Relaxed structures: ZrNbO4

One point defect at a time was put into ZrNbO4: Zr vacancy; Zr-on-Nb antisite. The perfect cell has 36 atoms. Its lattice was held, and the atoms relaxed.

ZrNbO4 (C2/m), relaxed in r2SCAN:
{"group": "C2/m", "cell": {"a": 13.45, "b": 3.884, "c": 6.869, "beta": 110.43}, "sites": [["Nb", "4i", 0.0924, 0, 0.6643], ["O", "4i", 0.0561, 0, 0.3339], ["O", "4i", 0.1267, 0.5, 0.6647], ["O", "4i", 0.1417, 0, 0.9728], ["O", "4i", 0.2422, 0.5, 0.3499], ["Zr", "4i", 0.1924, 0, 0.2674]]}

ZrNbO4 (C2/m), relaxed in PBEsol:
{"group": "C2/m", "cell": {"a": 13.388, "b": 3.875, "c": 6.817, "beta": 110.15}, "sites": [["Nb", "4i", 0.0934, 0, 0.6649], ["O", "4i", 0.0544, 0, 0.331], ["O", "4i", 0.1271, 0.5, 0.6631], ["O", "4i", 0.1431, 0, 0.9731], ["O", "4i", 0.242, 0.5, 0.3511], ["Zr", "4i", 0.1925, 0, 0.2696]]}

A neutral Zr vacancy in ZrNbO4 (C2/m), 36-atom cell, relaxed in r2SCAN:
35
Lattice="-2.3562 -3.8841 6.4527 4.3684 1.942 6.4095 -6.7246 5.8261 0.0432" pbc="T T T"
O -2.595 1.912 2.065
O -4.271 3.824 2.341
O -0.349 0.014 2.446
O -2.237 -0.002 4.177
O -4.902 1.922 4.222
O -2.308 3.771 4.312
Nb -0.332 3.912 4.307
O 0.217 1.949 4.362
Zr -4.31 3.919 4.419
Nb -0.305 0.034 4.488
O -6.579 3.925 4.499
O -4.887 5.841 4.528
Zr -4.257 0.005 4.715
Nb -7.019 1.955 4.73
O -0.539 0.088 6.33
O -0.481 3.867 6.288
O -7.079 1.899 6.428
O 2.557 2.099 6.442
O -4.365 3.706 6.501
O -4.273 0.021 6.601
Zr -0.495 3.934 8.188
Zr -0.428 -0.046 8.302
O 1.843 0.038 8.28
Nb 2.3 1.983 8.266
Nb -4.428 3.843 8.295
O -2.419 -0.196 8.631
Nb -4.436 0.061 8.602
O -4.545 1.936 8.682
O 0.079 1.937 8.69
O -2.558 3.981 8.695
O 0.277 -1.892 8.772
O -0.382 0.008 10.594
O -4.517 3.908 10.619
O -2.175 1.904 10.814
Zr 0.151 -1.976 10.901

A neutral Zr vacancy in ZrNbO4 (C2/m), 36-atom cell, relaxed in PBEsol:
35
Lattice="-2.3262 -3.8755 6.4079 4.3678 1.9377 6.3851 -6.6939 5.8132 0.0228" pbc="T T T"
O -2.58 1.91 2.065
O -4.249 3.822 2.294
O -0.332 0.012 2.426
O -2.217 -0.006 4.157
O -4.861 1.922 4.169
O 0.238 1.947 4.321
O -2.265 3.782 4.296
Nb -0.3 3.897 4.282
O -6.533 3.915 4.448
Zr -4.265 3.913 4.375
Nb -0.28 0.027 4.456
O -4.848 5.826 4.488
Zr -4.232 0.008 4.667
Nb -6.967 1.951 4.662
O -0.43 3.847 6.246
O -0.507 0.102 6.298
O -7.036 1.888 6.363
O 2.555 2.097 6.419
O -4.332 3.688 6.444
O -4.264 0.025 6.554
Zr -0.459 3.923 8.147
O 1.86 0.033 8.246
Nb 2.306 1.972 8.244
Nb -4.39 3.836 8.24
Zr -0.411 -0.047 8.267
Nb -4.407 0.058 8.537
O -2.403 -0.184 8.55
O -4.504 1.932 8.627
O -2.513 3.968 8.625
O 0.288 -1.892 8.721
O 0.109 1.93 8.654
O -0.35 0.008 10.544
O -4.468 3.902 10.537
O -2.129 1.902 10.731
Zr 0.18 -1.972 10.843

A neutral Zr-on-Nb antisite in ZrNbO4 (C2/m), 36-atom cell, relaxed in r2SCAN:
36
Lattice="-2.3562 -3.8841 6.4527 4.3684 1.942 6.4095 -6.7246 5.8261 0.0432" pbc="T T T"
O -2.489 1.941 2.079
O -0.194 -0.012 2.228
O -4.311 3.891 2.287
O -2.265 0.025 4.111
O -4.75 1.929 4.181
O -4.822 5.808 4.2
O 0.203 2.015 4.3
O -2.332 3.841 4.31
Nb -0.34 3.905 4.285
O -6.542 3.813 4.399
Zr -0.287 0.001 4.513
Zr 2.438 1.94 4.54
Zr -4.252 0.032 4.732
Zr -4.308 3.847 4.75
O -0.419 3.943 6.272
O -0.339 0.014 6.427
O -7.164 1.877 6.355
O 2.294 1.901 6.507
O -4.255 0.063 6.608
O -4.309 3.857 6.641
Zr -7.173 1.913 8.226
Zr -0.418 3.914 8.158
Zr -0.435 0.008 8.334
Nb 2.275 1.943 8.352
Nb -4.39 0.017 8.62
O -2.407 0.003 8.57
O 1.868 0.002 8.57
Nb -4.384 3.877 8.629
O -2.39 3.89 8.596
O 0.041 -1.962 8.725
O -4.896 1.946 8.678
O 0.141 1.963 8.659
O -0.351 0.025 10.614
O -2.148 1.936 10.691
Nb -2.682 3.862 10.738
O -4.664 3.886 10.824

A neutral Zr-on-Nb antisite in ZrNbO4 (C2/m), 36-atom cell, relaxed in PBEsol:
36
Lattice="-2.3262 -3.8755 6.4079 4.3678 1.9377 6.3851 -6.6939 5.8132 0.0228" pbc="T T T"
O -2.473 1.938 2.076
O -0.179 -0.015 2.198
O -4.288 3.878 2.269
O -2.245 0.022 4.093
O -4.715 1.928 4.14
O -4.782 5.794 4.15
O 0.22 2.008 4.256
O -6.496 3.806 4.347
O -2.29 3.843 4.297
Nb -0.307 3.891 4.261
Zr -0.267 0.003 4.477
Zr -4.227 0.03 4.688
Zr -4.269 3.842 4.696
O -0.372 3.928 6.235
O -7.086 1.865 6.29
O -0.308 0.038 6.388
O 2.312 1.896 6.472
O -4.249 0.064 6.565
O -4.295 3.849 6.589
Zr -0.395 3.901 8.122
Zr -7.113 1.908 8.163
Zr -0.422 0.011 8.295
Nb 2.282 1.936 8.315
O -2.395 0.012 8.493
O 1.881 -0.002 8.536
O -2.372 3.879 8.525
Nb -4.361 0.013 8.558
O -4.86 1.943 8.624
O 0.16 1.958 8.624
Nb -4.359 3.87 8.56
O 0.063 -1.955 8.659
O -0.318 0.022 10.559
O -2.094 1.932 10.611
Nb -2.622 3.855 10.672
O -4.585 3.874 10.764
Zr 0.128 -1.943 10.913
